Relaxed structures: Sc2AlN3

In Sc2AlN3, every Al atom was replaced by Ga or In. Each began in the structure of Sc2AlN3, and the atoms and the lattice relaxed within its symmetry.

Sc2AlN3 (I4/mmm), relaxed in r2SCAN (VASP):
{"group": "I4/mmm", "cell": {"a": 3.119, "c": 13.01}, "sites": [["Al", "2b", 0, 0, 0.5], ["N", "2a", 0, 0, 0], ["N", "4e", 0, 0, 0.3415], ["Sc", "4e", 0, 0, 0.1623]]}

Sc2GaN3 (I4/mmm), relaxed in r2SCAN (VASP):
{"group": "I4/mmm", "cell": {"a": 3.148, "c": 13.198}, "sites": [["Ga", "2b", 0, 0, 0.5], ["N", "2a", 0, 0, 0], ["N", "4e", 0, 0, 0.337], ["Sc", "4e", 0, 0, 0.1627]]}

Sc2GaN3 (I4/mmm), held on the lattice of Sc2AlN3, relaxed in r2SCAN (VASP):
{"group": "I4/mmm", "cell": {"a": 3.119, "c": 13.01}, "sites": [["Ga", "2b", 0, 0, 0.5], ["N", "2a", 0, 0, 0], ["N", "4e", 0, 0, 0.3369], ["Sc", "4e", 0, 0, 0.1631]]}
